Relaxed structures: C3NH5Br

The amount of I in a sheet of C3NH5Br was varied, by putting it in place of one Br atom in cells of 60 and 40 atoms. In each cell the atoms and the in-plane lattice relaxed.

A sheet of C3NH5Br, relaxed in r2SCAN (our DFT code):
20
Lattice="-8.9675 -0.2446 0 1.9445 -5.2684 0 0 0 16.8429" pbc="T T F"
Br -2.586 -3.852 6.494
H 0.63 -4.105 6.67
H -6.028 -3.589 7.219
H -2.566 -1.79 7.24
H -3.141 -0.177 7.25
C 1.212 -4.608 7.432
C -6.472 -4.425 7.743
N -2.598 -0.89 7.783
C -1.265 -0.423 8.115
H -3.868 -4.406 8.195
H -3.155 -1.107 8.648
C -5.758 -5.09 8.728
N -4.425 -4.623 9.06
C -0.551 -1.088 9.1
C -8.235 -0.905 9.411
H -3.882 -5.336 9.593
H -4.457 -3.723 9.603
H -0.995 -1.924 9.624
H -7.653 -1.408 10.173
Br -4.437 -1.661 10.349

A sheet of C3NH5Br, relaxed in HSE06 (VASP):
20
Lattice="-8.9688 -0.285 0 1.92 -5.2303 0 0 0 16.8429" pbc="T T F"
Br -2.61 -3.854 6.464
H 0.6 -4.091 6.664
H -6.067 -3.605 7.194
H -2.564 -1.801 7.255
H -3.142 -0.196 7.265
C 1.185 -4.587 7.429
C -6.504 -4.437 7.73
N -2.594 -0.904 7.8
C -1.266 -0.431 8.123
H -3.901 -4.397 8.178
C -5.783 -5.085 8.72
H -3.147 -1.118 8.665
N -4.454 -4.612 9.043
C -0.545 -1.078 9.113
C -8.233 -0.928 9.414
H -3.907 -5.319 9.578
H -4.485 -3.715 9.588
H -0.982 -1.91 9.649
H -7.649 -1.424 10.179
Br -4.438 -1.662 10.379

A sheet of C3NH5Br, relaxed in sX-LDA (VASP):
20
Lattice="-8.6041 -0.3371 0 1.8089 -5.1775 0 0 0 16.8429" pbc="T T F"
Br -2.561 -3.827 6.459
H 0.499 -4.071 6.656
H -5.823 -3.607 7.208
H -2.5 -1.821 7.225
H -3.088 -0.233 7.239
C 1.083 -4.55 7.423
C -6.26 -4.434 7.74
N -2.544 -0.935 7.77
C -1.243 -0.449 8.107
H -3.706 -4.353 8.216
H -3.089 -1.161 8.627
C -5.552 -5.066 8.736
N -4.251 -4.579 9.073
C -0.535 -1.08 9.103
C -7.878 -0.964 9.42
H -3.707 -5.281 9.604
H -4.295 -3.693 9.618
H -0.972 -1.908 9.635
H -7.294 -1.444 10.187
Br -4.234 -1.687 10.384

A sheet of C3NH5Br, relaxed in PBEsol+D3 (SIESTA):
20
Lattice="-8.8111 -0.4772 0 1.7631 -4.8697 0 0 0 16.8429" pbc="T T F"
Br -2.759 -3.715 6.329
H 0.287 -3.635 6.751
H -6.148 -3.283 7.232
H -2.619 -1.876 7.291
H -3.215 -0.216 7.307
C 0.948 -4.172 7.483
C -6.553 -4.187 7.758
N -2.633 -0.942 7.864
H -3.871 -4.185 8.058
C -1.296 -0.458 8.149
C -5.752 -4.889 8.694
H -3.177 -1.162 8.785
N -4.415 -4.405 8.979
C -0.495 -1.16 9.085
C -7.996 -1.175 9.36
H -3.833 -5.131 9.536
H -4.429 -3.471 9.552
H -0.9 -2.064 9.61
H -7.335 -1.712 10.092
Br -4.289 -1.632 10.514

I substituting for Br in a sheet of C3NH5Br, 16.7% I, relaxed in r2SCAN (our DFT code):
60
Lattice="-5.1059 -10.8815 0 10.96 -5.063 0 0 0 16.8429" pbc="T T F"
Br -0.584 -9.188 6.478
Br 8.353 -8.94 6.537
Br 6.411 -3.653 6.549
H 4.509 -14.766 6.684
H 2.59 -9.462 6.707
H 0.589 -4.124 6.682
H 1.334 -12.445 7.246
H 0.778 -10.825 7.234
H -4.138 -8.926 7.196
H -0.607 -7.113 7.216
H -1.209 -5.508 7.235
H 2.881 -3.324 7.248
H 4.902 -8.715 7.264
H 8.39 -6.872 7.269
H 7.817 -5.255 7.274
C 5.113 -15.276 7.424
C 1.179 -4.626 7.439
C 3.176 -9.984 7.454
C -4.562 -9.776 7.715
N 1.309 -11.539 7.777
C 4.46 -9.563 7.771
N -0.657 -6.217 7.763
N 8.372 -5.964 7.8
C 2.452 -4.176 7.761
C 2.645 -11.083 8.113
H -1.932 -9.754 8.129
C 0.665 -5.728 8.106
C 9.712 -5.493 8.1
H 7.062 -9.533 8.222
H 5.079 -4.169 8.223
H 0.742 -11.741 8.64
H -1.215 -6.45 8.623
C -3.82 -10.449 8.675
C 5.177 -10.252 8.737
H 7.84 -6.167 8.681
C 3.175 -4.838 8.742
N -2.488 -9.971 8.993
C 3.362 -11.772 9.079
N 6.511 -9.793 9.078
C 1.387 -6.389 9.087
N 4.499 -4.352 9.081
C -0.506 -1.105 9.059
C 4.646 -11.351 9.396
C 2.66 -5.938 9.41
C 0.778 -0.667 9.35
H -1.94 -10.678 9.53
H -2.522 -9.07 9.535
H 2.92 -12.621 9.584
H 7.063 -10.525 9.577
H 0.958 -7.241 9.6
H 10.029 -7.017 9.579
H 4.459 -3.431 9.59
H 6.481 -8.925 9.669
H 5.029 -5.036 9.659
H 5.23 -11.871 10.145
H 1.381 -1.174 10.094
H 3.247 -6.438 10.17
Br -0.567 -12.26 10.325
Br -2.494 -7.029 10.315
I 6.552 -6.721 10.668

I substituting for Br in a sheet of C3NH5Br, 16.7% I, relaxed in PBEsol (our DFT code):
60
Lattice="-5.1943 -10.8029 0 10.8134 -4.8687 0 0 0 16.8429" pbc="T T F"
Br -0.697 -9.086 6.461
Br 8.175 -8.723 6.516
Br 6.317 -3.521 6.52
H 4.212 -14.492 6.715
H 2.366 -9.284 6.743
H 0.444 -4.035 6.715
H 6.533 -13.677 7.192
H 2.747 -3.195 7.236
H 1.174 -12.315 7.283
H 0.596 -10.672 7.276
H 4.691 -8.496 7.255
H -0.688 -7.082 7.253
H 8.244 -6.729 7.299
H -1.304 -5.45 7.272
H 7.651 -5.089 7.304
C 4.846 -15.005 7.445
C 2.986 -9.807 7.478
C 1.071 -4.541 7.456
C 6.131 -14.548 7.717
N 1.15 -11.392 7.823
C 4.271 -9.364 7.77
N -0.732 -6.166 7.805
N 8.228 -5.803 7.837
C 2.344 -4.07 7.753
C 2.48 -10.922 8.137
H -2.024 -9.633 8.078
C 0.586 -5.663 8.12
C 9.56 -5.319 8.12
H 6.908 -9.307 8.159
H 5.007 -4.035 8.154
H 0.582 -11.602 8.706
C -3.91 -10.347 8.663
C 5.025 -10.046 8.72
H -1.289 -6.403 8.688
H 7.693 -6.014 8.737
C 3.107 -4.727 8.712
N -2.585 -9.857 8.962
N 6.354 -9.572 9.035
N 4.425 -4.228 9.032
C 3.236 -11.602 9.086
C 1.35 -6.32 9.079
C -0.482 -1.119 9.065
C 0.802 -0.66 9.337
C 4.521 -11.161 9.38
C 2.624 -5.849 9.377
H -2.017 -10.57 9.506
H 6.927 -10.309 9.544
H -2.613 -8.937 9.511
H 2.817 -12.472 9.601
H 6.329 -8.685 9.631
H 0.946 -7.194 9.598
H 4.979 -4.918 9.614
H 4.387 -3.292 9.552
H -0.886 -1.987 9.592
H 5.139 -11.683 10.117
H 3.249 -6.353 10.122
H 1.435 -1.17 10.071
Br -0.707 -12.121 10.344
Br -2.555 -6.963 10.338
I 6.42 -6.567 10.673

I substituting for Br in a sheet of C3NH5Br, 25% I, relaxed in r2SCAN (our DFT code):
40
Lattice="-3.9041 10.6552 0 -7.0768 -5.5866 0 0 0 16.8429" pbc="T T F"
Br -4.528 1.418 6.54
Br -6.491 6.772 6.518
H -1.314 1.155 6.686
H -3.314 6.495 6.659
H -6.077 -3.671 7.219
H -8.094 1.706 7.206
H -4.521 3.514 7.234
H -5.112 5.124 7.232
H -2.564 -1.816 7.261
H -3.131 -0.196 7.269
C -0.722 0.644 7.434
C -2.722 5.998 7.417
C -6.513 -4.514 7.738
C -8.522 0.86 7.728
N -2.584 -0.91 7.796
N -4.564 4.418 7.767
C -1.244 -0.448 8.11
C -3.237 4.905 8.098
H -5.893 0.878 8.187
H -7.809 6.191 8.185
H -5.121 4.202 8.632
H -3.124 -1.113 8.672
C -7.797 0.205 8.713
C -9.692 5.467 8.709
N -6.471 0.691 9.045
N -8.36 5.935 9.042
C -2.512 4.25 9.082
C -4.422 9.531 9.08
C -8.313 -0.888 9.394
C -10.215 4.374 9.384
H -7.805 5.209 9.547
H -5.937 0.006 9.619
H -6.508 1.609 9.558
H -2.941 3.405 9.605
H -8.392 6.806 9.628
H -4.859 8.688 9.599
H -9.625 3.866 10.137
H -7.723 -1.382 10.156
Br -6.42 3.648 10.318
I -4.423 -1.662 10.652

I substituting for Br in a sheet of C3NH5Br, 25% I, relaxed in HSE06 (VASP):
40
Lattice="-3.8636 10.601 0 -7.0665 -5.5814 0 0 0 16.8429" pbc="T T F"
Br -4.531 1.394 6.502
Br -6.472 6.72 6.485
H -3.275 6.441 6.633
H -1.298 1.134 6.661
H -6.055 -3.691 7.19
H -8.05 1.655 7.176
H -4.496 3.488 7.23
H -5.084 5.093 7.23
H -2.562 -1.81 7.255
H -3.128 -0.197 7.265
C -0.713 0.628 7.42
C -2.689 5.951 7.402
C -6.495 -4.526 7.722
C -8.482 0.819 7.713
N -2.581 -0.91 7.794
N -4.537 4.388 7.768
C -1.245 -0.448 8.11
C -3.215 4.874 8.097
H -5.869 0.856 8.188
H -7.766 6.142 8.185
H -5.092 4.173 8.632
H -3.119 -1.112 8.669
C -7.765 0.184 8.713
C -9.642 5.421 8.711
N -6.444 0.67 9.046
N -8.314 5.889 9.042
C -2.497 4.239 9.098
C -4.391 9.497 9.097
C -8.29 -0.892 9.409
C -10.175 4.344 9.399
H -5.911 -0.012 9.623
H -6.481 1.584 9.564
H -2.931 3.404 9.635
H -7.759 5.164 9.55
H -8.345 6.755 9.632
H -4.833 8.664 9.631
H -7.707 -1.379 10.182
H -9.592 3.842 10.163
Br -6.373 3.622 10.351
I -4.397 -1.663 10.684

I substituting for Br in a sheet of C3NH5Br, 25% I, relaxed in PBEsol+D3 (SIESTA):
40
Lattice="-3.5176 9.7414 0 -7.0926 -5.37 0 0 0 16.8429" pbc="T T F"
Br -4.531 1.143 6.343
Br -6.302 6.041 6.328
H -3.215 6.038 6.646
H -1.417 1.168 6.669
H -6.119 -3.397 7.138
H -7.931 1.501 7.124
H -2.627 -1.873 7.303
H -3.212 -0.208 7.321
H -4.394 2.995 7.282
H -4.996 4.654 7.296
C -0.774 0.652 7.431
C -2.572 5.534 7.416
C -6.551 -4.267 7.7
C -8.356 0.63 7.689
N -2.626 -0.936 7.872
N -4.411 3.931 7.852
H -5.685 0.666 8.048
C -1.282 -0.462 8.144
C -3.075 4.42 8.135
H -7.416 5.536 8.052
C -7.578 -0.027 8.677
C -9.293 4.802 8.678
H -3.15 -1.145 8.804
H -4.952 3.707 8.773
N -6.244 0.465 8.963
N -7.955 5.281 8.966
C -2.298 3.764 9.123
C -4.023 8.606 9.121
C -8.082 -1.139 9.397
C -9.802 3.688 9.391
H -6.256 1.41 9.524
H -7.365 4.544 9.504
H -5.672 -0.238 9.554
H -7.964 6.186 9.581
H -2.724 2.895 9.69
H -4.456 7.737 9.684
H -7.44 -1.64 10.171
H -9.161 3.175 10.158
Br -6.052 3.221 10.506
I -4.249 -1.629 10.802
